Relaxed structures: AuIn

Films of AuIn with (110) faces were cut to different thicknesses. Each has the bulk's composition, and bare surfaces. The in-plane lattice was held at the bulk's, and all atoms relaxed.

AuIn (P4/mmm), relaxed in PBEsol (GPAW):
{"group": "P4/mmm", "cell": {"a": 3.691, "c": 2.922}, "sites": [["Au", "1d", 0.5, 0.5, 0.5], ["In", "1a", 0, 0, 0]]}

The (110) surface of AuIn (P4/mmm), 7.8 Å film, relaxed in PBEsol (GPAW):
6
Lattice="2.9218 0 0 0 5.2201 0 0 0 18.2042" pbc="T T F"
Au 1.461 0 6.465
In 0 2.61 6.454
In 0 0 9.102
Au 1.461 2.61 9.102
Au 1.461 0 11.739
In 0 2.61 11.75

The (110) surface of AuIn (P4/mmm), 10.4 Å film, relaxed in PBEsol (GPAW):
8
Lattice="2.9218 0 0 0 5.2201 0 0 0 20.8062" pbc="T T F"
Au 1.461 0 6.472
In 0 2.61 6.501
In 0 0 9.057
Au 1.461 2.61 9.136
Au 1.461 0 11.671
In 0 2.61 11.749
In 0 0 14.305
Au 1.461 2.61 14.334

The (110) surface of AuIn (P4/mmm), 13.0 Å film, relaxed in PBEsol (GPAW):
10
Lattice="2.9218 0 0 0 5.2201 0 0 0 23.4083" pbc="T T F"
Au 1.461 0 6.457
In 0 2.61 6.486
In 0 0 9.056
Au 1.461 2.61 9.118
Au 1.461 0 11.704
In 0 2.61 11.704
Au 1.461 2.61 14.291
In 0 0 14.352
In 0 2.61 16.923
Au 1.461 0 16.952

The (110) surface of AuIn (P4/mmm), 15.6 Å film, relaxed in PBEsol (GPAW):
12
Lattice="2.9218 0 0 0 5.2201 0 0 0 26.0104" pbc="T T F"
Au 1.461 0 6.454
In 0 2.61 6.495
In 0 0 9.054
Au 1.461 2.61 9.131
Au 1.461 0 11.681
In 0 2.61 11.729
In 0 0 14.281
Au 1.461 2.61 14.33
Au 1.461 0 16.879
In 0 2.61 16.956
In 0 0 19.515
Au 1.461 2.61 19.557
